Relaxed structures: Sr3La3ScSe8

One point defect at a time was put into Sr3La3ScSe8: Se vacancy (6-fold site); Se vacancy (5-fold site). The perfect cell has 30 atoms. Its lattice was held, and the atoms relaxed.

A neutral Se vacancy (6-fold site) in Sr3La3ScSe8 (R-3m), 30-atom cell, relaxed in r2SCAN:
{"group": "R3m", "cell": {"a": 8.568, "c": 43.105}, "sites": [["La", "9b", 0.0027, 0.5013, 0.5004], ["La", "9b", 0.1669, 0.3338, 0.3333], ["Sc", "3a", 0, 0, 0], ["Sc", "3a", 0, 0, 0.5003], ["Se", "3a", 0, 0, 0.1262], ["Se", "3a", 0, 0, 0.3745], ["Se", "3a", 0, 0, 0.6245], ["Se", "9b", 0.0243, 0.5121, 0.1295], ["Se", "9b", 0.0246, 0.5123, 0.629], ["Se", "9b", 0.1788, 0.3576, 0.7041], ["Se", "9b", 0.179, 0.3579, 0.204], ["Sr", "9b", 0.0002, 0.5001, 0.7501], ["Sr", "9b", 0.1687, 0.3374, 0.5829]]}

A neutral Se vacancy (6-fold site) in Sr3La3ScSe8 (R-3m), 30-atom cell, relaxed in PBEsol:
{"group": "R3m", "cell": {"a": 8.453, "c": 42.568}, "sites": [["La", "9b", 0.0005, 0.5002, 0], ["La", "9b", 0.1676, 0.3351, 0.8331], ["Sc", "3a", 0, 0, 0.4998], ["Sc", "3a", 0, 0, 0.9999], ["Se", "3a", 0, 0, 0.3756], ["Se", "3a", 0, 0, 0.6255], ["Se", "3a", 0, 0, 0.8735], ["Se", "9b", 0.0236, 0.5118, 0.6291], ["Se", "9b", 0.0237, 0.5118, 0.1292], ["Se", "9b", 0.1783, 0.3566, 0.2039], ["Se", "9b", 0.1786, 0.3573, 0.7043], ["Sr", "9b", 0.0046, 0.5023, 0.7505], ["Sr", "9b", 0.1668, 0.3336, 0.5832]]}

A neutral Se vacancy (5-fold site) in Sr3La3ScSe8 (R-3m), 30-atom cell, relaxed in r2SCAN:
29
Lattice="-8.5681 0 0 -4.284 -7.4202 0 0 4.9468 14.3685" pbc="T T T"
La -10.707 -3.712 0.007
Se -4.284 -5.134 1.611
Se -6.578 -1.149 1.609
Se -1.98 -1.143 1.611
Se -8.564 -4.949 1.782
Sr -8.563 -2.473 3.596
Sr -6.424 1.232 3.596
Sr -2.142 1.237 3.601
Se -8.571 0.002 5.411
Se -10.597 -3.775 5.57
Se -6.59 -3.81 5.599
Se -4.28 0.192 5.599
Sc -8.613 -4.921 7.157
La -10.708 -1.235 7.187
La -6.431 -1.234 7.195
La -8.568 2.471 7.187
Se -8.568 -2.655 8.808
Se -6.269 1.327 8.808
Se -4.282 -2.475 8.962
Sr -4.263 0.01 10.762
Sr -6.422 3.708 10.781
Sr -2.141 3.687 10.762
Se -4.275 2.468 12.585
Se -10.859 -1.322 12.747
Se -6.257 -1.334 12.725
Se -8.568 2.645 12.747
Sc -12.849 -2.475 14.36
La -8.563 -2.472 14.367
La -6.425 1.232 14.367

A neutral Se vacancy (5-fold site) in Sr3La3ScSe8 (R-3m), 30-atom cell, relaxed in PBEsol:
29
Lattice="-8.4525 0 0 -4.2263 -7.3201 0 0 4.8801 14.1894" pbc="T T T"
La -8.447 -7.319 0
La -10.562 -3.662 0.007
La -6.337 -3.665 0
Se -4.225 -5.061 1.596
Se -6.481 -1.138 1.595
Se -1.956 -1.131 1.596
Se -8.448 -4.882 1.756
Sr -8.443 -2.439 3.549
Sr -6.336 1.211 3.549
Sr -2.112 1.22 3.555
Se -8.455 0.002 5.346
Se -6.501 -3.764 5.532
Se -10.469 -3.716 5.499
Se -4.217 0.191 5.532
Sc -8.526 -4.837 7.05
La -10.559 -1.227 7.094
La -6.344 -1.217 7.104
La -8.443 2.438 7.094
Se -8.451 -2.613 8.701
Se -6.189 1.305 8.701
Se -4.224 -2.441 8.842
Sr -4.208 0.005 10.633
Sr -2.109 3.641 10.633
Sr -6.336 3.658 10.646
Se -4.217 2.435 12.433
Se -10.706 -1.302 12.586
Se -6.173 -1.316 12.562
Se -8.451 2.603 12.586
Sc -8.447 4.877 14.183
